Relaxed structures: YScInN3

In YScInN3, one Y atom in 4 was replaced by Ti, Zr or Hf. All runs used one cell of 24 atoms, in which the atoms and the lattice relaxed.

Zr substituting for Y in YScInN3 (P3m1), 1 in 4, relaxed in PBE:
{"group": "P3m1", "cell": {"a": 6.66, "c": 8.032}, "sites": [["In", "1b", "1/3", "2/3", 0.6741], ["In", "3d", 0.3316, 0.1658, 0.6712], ["N", "1a", 0, 0, 0.84], ["N", "1b", "1/3", "2/3", 0.154], ["N", "1c", "2/3", "1/3", 0.5074], ["N", "3d", 0.1609, 0.3218, 0.4987], ["N", "3d", 0.3193, 0.1597, 0.1608], ["N", "3d", 0.5002, 0.0004, 0.8435], ["Sc", "1c", "2/3", "1/3", 0.9925], ["Sc", "3d", 0.1669, 0.3338, 0.9963], ["Y", "3d", 0.0007, 0.5004, 0.3334], ["Zr", "1a", 0, 0, 0.3202]]}
